Relaxed structures: KNa2VO4

In KNa2VO4, one Na atom in 8 was replaced by Cs, Ba or Hg. All runs used one cell of 32 atoms, in which the atoms and the lattice relaxed.

KNa2VO4 (I-42m), relaxed in r2SCAN:
{"group": "I-42m", "cell": {"a": 5.739, "c": 7.247}, "sites": [["K", "2a", 0, 0, 0], ["Na", "4d", 0, 0.5, 0.25], ["O", "8i", 0.1743, 0.1743, 0.6344], ["V", "2b", 0, 0, 0.5]]}

KNa2VO4 (I-42m), relaxed in r2SCAN+D3(BJ)-ATM:
{"group": "I-42m", "cell": {"a": 5.723, "c": 7.167}, "sites": [["K", "2a", 0, 0, 0], ["Na", "4d", 0, 0.5, 0.25], ["O", "8i", 0.1747, 0.1747, 0.6356], ["V", "2b", 0, 0, 0.5]]}

KNa2VO4 (I-42m), relaxed in CAM-B3LYP:
{"group": "I-42m", "cell": {"a": 5.679, "c": 7.446}, "sites": [["K", "2a", 0, 0, 0], ["Na", "4d", 0, 0.5, 0.25], ["O", "8i", 0.1745, 0.1745, 0.6299], ["V", "2b", 0, 0, 0.5]]}

Cs substituting for Na in KNa2VO4 (I-42m), 1 in 8, relaxed in r2SCAN:
{"group": "I-4", "cell": {"a": 8.096, "c": 15.553}, "sites": [["Cs", "2b", 0, 0, 0.5], ["K", "8g", 0.2157, 0.2593, 0.128], ["Na", "2a", 0, 0, 0], ["Na", "2c", 0, 0.5, 0.25], ["Na", "2d", 0, 0.5, 0.75], ["Na", "4e", 0, 0, 0.2652], ["Na", "4f", 0, 0.5, 0.5269], ["O", "8g", 0.0594, 0.227, 0.9247], ["O", "8g", 0.0628, 0.7504, 0.6714], ["O", "8g", 0.0933, 0.3075, 0.4295], ["O", "8g", 0.094, 0.761, 0.2149], ["V", "8g", 0.2369, 0.7607, 0.1333]]}

Cs substituting for Na in KNa2VO4 (I-42m), 1 in 8, relaxed in PBEsol:
{"group": "I-4", "cell": {"a": 7.993, "c": 16.181}, "sites": [["Cs", "2b", 0, 0, 0.5], ["K", "8g", 0.2213, 0.2509, 0.1388], ["Na", "2a", 0, 0, 0], ["Na", "2c", 0, 0.5, 0.25], ["Na", "2d", 0, 0.5, 0.75], ["Na", "4e", 0, 0, 0.2683], ["Na", "4f", 0, 0.5, 0.5169], ["O", "8g", 0.0612, 0.7476, 0.6743], ["O", "8g", 0.0633, 0.2303, 0.9258], ["O", "8g", 0.0826, 0.3004, 0.4224], ["O", "8g", 0.0912, 0.7645, 0.2111], ["V", "8g", 0.239, 0.7594, 0.1339]]}

Cs substituting for Na in KNa2VO4 (I-42m), 1 in 8, relaxed in r2SCAN+D3(BJ)-ATM:
{"group": "I-4", "cell": {"a": 8.103, "c": 15.191}, "sites": [["Cs", "2b", 0, 0, 0.5], ["K", "8g", 0.2139, 0.2614, 0.1234], ["Na", "2a", 0, 0, 0], ["Na", "2c", 0, 0.5, 0.25], ["Na", "2d", 0, 0.5, 0.75], ["Na", "4e", 0, 0, 0.2639], ["Na", "4f", 0, 0.5, 0.531], ["O", "8g", 0.0578, 0.2262, 0.9244], ["O", "8g", 0.0625, 0.7507, 0.671], ["O", "8g", 0.0942, 0.7594, 0.2168], ["O", "8g", 0.0962, 0.3088, 0.4325], ["V", "8g", 0.2365, 0.7609, 0.1334]]}

Cs substituting for Na in KNa2VO4 (I-42m), 1 in 8, relaxed in HSE06:
{"group": "I-4", "cell": {"a": 8.014, "c": 16.466}, "sites": [["Cs", "2b", 0, 0, 0.5], ["K", "8g", 0.2258, 0.2454, 0.1421], ["Na", "2a", 0, 0, 0], ["Na", "2c", 0, 0.5, 0.25], ["Na", "2d", 0, 0.5, 0.75], ["Na", "4e", 0, 0, 0.2685], ["Na", "4f", 0, 0.5, 0.5109], ["O", "8g", 0.0672, 0.7468, 0.6773], ["O", "8g", 0.0696, 0.2325, 0.9267], ["O", "8g", 0.0804, 0.2979, 0.4187], ["O", "8g", 0.0885, 0.7673, 0.2081], ["V", "8g", 0.2381, 0.7585, 0.1343]]}

Cs substituting for Na in KNa2VO4 (I-42m), 1 in 8, relaxed in CAM-B3LYP:
{"group": "I-4", "cell": {"a": 7.968, "c": 16.47}, "sites": [["Cs", "2b", 0, 0, 0.5], ["K", "8g", 0.2272, 0.2453, 0.143], ["Na", "2a", 0, 0, 0], ["Na", "2c", 0, 0.5, 0.25], ["Na", "2d", 0, 0.5, 0.75], ["Na", "4e", 0, 0, 0.2685], ["Na", "4f", 0, 0.5, 0.5096], ["O", "8g", 0.0678, 0.7468, 0.6782], ["O", "8g", 0.0692, 0.2327, 0.9268], ["O", "8g", 0.0796, 0.299, 0.4179], ["O", "8g", 0.0866, 0.768, 0.208], ["V", "8g", 0.2372, 0.7588, 0.1346]]}

Ba substituting for Na in KNa2VO4 (I-42m), 1 in 8, spin-polarized, relaxed in r2SCAN:
{"group": "I-4", "cell": {"a": 8.147, "c": 14.97}, "sites": [["Ba", "2b", 0, 0, 0.5], ["K", "8g", 0.2193, 0.2506, 0.1275], ["Na", "2a", 0, 0, 0], ["Na", "2c", 0, 0.5, 0.25], ["Na", "2d", 0, 0.5, 0.75], ["Na", "4e", 0, 0, 0.2559], ["Na", "4f", 0, 0.5, 0.524], ["O", "8g", 0.0565, 0.7553, 0.671], ["O", "8g", 0.0661, 0.2345, 0.9319], ["O", "8g", 0.0807, 0.2814, 0.4386], ["O", "8g", 0.0915, 0.7543, 0.2081], ["V", "8g", 0.2443, 0.7541, 0.1285]]}

Ba substituting for Na in KNa2VO4 (I-42m), 1 in 8, spin-polarized, relaxed in PBEsol:
{"group": "I-4", "cell": {"a": 8.095, "c": 15.211}, "sites": [["Ba", "2b", 0, 0, 0.5], ["K", "8g", 0.2205, 0.2503, 0.1311], ["Na", "2a", 0, 0, 0], ["Na", "2c", 0, 0.5, 0.25], ["Na", "2d", 0, 0.5, 0.75], ["Na", "4e", 0, 0, 0.257], ["Na", "4f", 0, 0.5, 0.5216], ["O", "8g", 0.0547, 0.7542, 0.6712], ["O", "8g", 0.0656, 0.2352, 0.9313], ["O", "8g", 0.0786, 0.2784, 0.4373], ["O", "8g", 0.0928, 0.7541, 0.2072], ["V", "8g", 0.2458, 0.246, 0.8716]]}

Ba substituting for Na in KNa2VO4 (I-42m), 1 in 8, spin-polarized, relaxed in r2SCAN+D3(BJ)-ATM:
{"group": "I-4", "cell": {"a": 8.134, "c": 14.758}, "sites": [["Ba", "2b", 0, 0, 0.5], ["K", "8g", 0.2188, 0.2511, 0.126], ["Na", "2a", 0, 0, 0], ["Na", "2c", 0, 0.5, 0.25], ["Na", "2d", 0, 0.5, 0.75], ["Na", "4e", 0, 0, 0.255], ["Na", "4f", 0, 0.5, 0.5257], ["O", "8g", 0.0564, 0.7554, 0.6713], ["O", "8g", 0.0655, 0.2343, 0.9321], ["O", "8g", 0.0812, 0.2823, 0.4397], ["O", "8g", 0.0907, 0.754, 0.2092], ["V", "8g", 0.2439, 0.7542, 0.1287]]}

Hg substituting for Na in KNa2VO4 (I-42m), 1 in 8, spin-polarized, relaxed in r2SCAN:
{"group": "I-4", "cell": {"a": 8.17, "c": 14.656}, "sites": [["Hg", "2b", 0, 0, 0.5], ["K", "8g", 0.2425, 0.246, 0.1263], ["Na", "2a", 0, 0, 0], ["Na", "2c", 0, 0.5, 0.25], ["Na", "2d", 0, 0.5, 0.75], ["Na", "4e", 0, 0, 0.2652], ["Na", "4f", 0, 0.5, 0.5081], ["O", "8g", 0.0728, 0.2695, 0.4318], ["O", "8g", 0.0769, 0.7603, 0.2], ["O", "8g", 0.0785, 0.7441, 0.691], ["O", "8g", 0.0791, 0.2445, 0.9418], ["V", "8g", 0.2435, 0.754, 0.1293]]}

Hg substituting for Na in KNa2VO4 (I-42m), 1 in 8, spin-polarized, relaxed in PBEsol:
{"group": "I-4", "cell": {"a": 8.146, "c": 14.752}, "sites": [["Hg", "2b", 0, 0, 0.5], ["K", "8g", 0.2435, 0.246, 0.1275], ["Na", "2a", 0, 0, 0], ["Na", "2c", 0, 0.5, 0.25], ["Na", "2d", 0, 0.5, 0.75], ["Na", "4e", 0, 0, 0.2643], ["Na", "4f", 0, 0.5, 0.5064], ["O", "8g", 0.071, 0.2665, 0.4313], ["O", "8g", 0.0762, 0.7594, 0.1986], ["O", "8g", 0.078, 0.7441, 0.6914], ["O", "8g", 0.0787, 0.2454, 0.9413], ["V", "8g", 0.2445, 0.7535, 0.1291]]}

Hg substituting for Na in KNa2VO4 (I-42m), 1 in 8, spin-polarized, relaxed in r2SCAN+D3(BJ)-ATM:
{"group": "I-4", "cell": {"a": 8.154, "c": 14.469}, "sites": [["Hg", "2b", 0, 0, 0.5], ["K", "8g", 0.2422, 0.2459, 0.1258], ["Na", "2a", 0, 0, 0], ["Na", "2c", 0, 0.5, 0.25], ["Na", "2d", 0, 0.5, 0.75], ["Na", "4e", 0, 0, 0.2659], ["Na", "4f", 0, 0.5, 0.5091], ["O", "8g", 0.0729, 0.27, 0.4326], ["O", "8g", 0.0763, 0.7603, 0.2009], ["O", "8g", 0.0783, 0.744, 0.6915], ["O", "8g", 0.0786, 0.2443, 0.9425], ["V", "8g", 0.2431, 0.7541, 0.1293]]}

Hg substituting for Na in KNa2VO4 (I-42m), 1 in 8, spin-polarized, relaxed in HSE06:
{"group": "I-4", "cell": {"a": 8.117, "c": 15.224}, "sites": [["Hg", "2b", 0, 0, 0.5], ["K", "8g", 0.2425, 0.2456, 0.1298], ["Na", "2a", 0, 0, 0], ["Na", "2c", 0, 0.5, 0.25], ["Na", "2d", 0, 0.5, 0.75], ["Na", "4e", 0, 0, 0.2628], ["Na", "4f", 0, 0.5, 0.5057], ["O", "8g", 0.0725, 0.2685, 0.4288], ["O", "8g", 0.078, 0.7444, 0.6888], ["O", "8g", 0.0781, 0.76, 0.1975], ["O", "8g", 0.0791, 0.2445, 0.9381], ["V", "8g", 0.2443, 0.7536, 0.1295]]}

Hg substituting for Na in KNa2VO4 (I-42m), 1 in 8, spin-polarized, relaxed in CAM-B3LYP:
{"group": "I-4", "cell": {"a": 8.037, "c": 15.393}, "sites": [["Hg", "2b", 0, 0, 0.5], ["K", "8g", 0.2424, 0.2455, 0.1322], ["Na", "2a", 0, 0, 0], ["Na", "2c", 0, 0.5, 0.25], ["Na", "2d", 0, 0.5, 0.75], ["Na", "4e", 0, 0, 0.2622], ["Na", "4f", 0, 0.5, 0.5053], ["O", "8g", 0.0717, 0.2699, 0.4276], ["O", "8g", 0.0765, 0.7448, 0.6884], ["O", "8g", 0.0771, 0.244, 0.9364], ["O", "8g", 0.0775, 0.7601, 0.198], ["V", "8g", 0.2439, 0.7538, 0.1301]]}
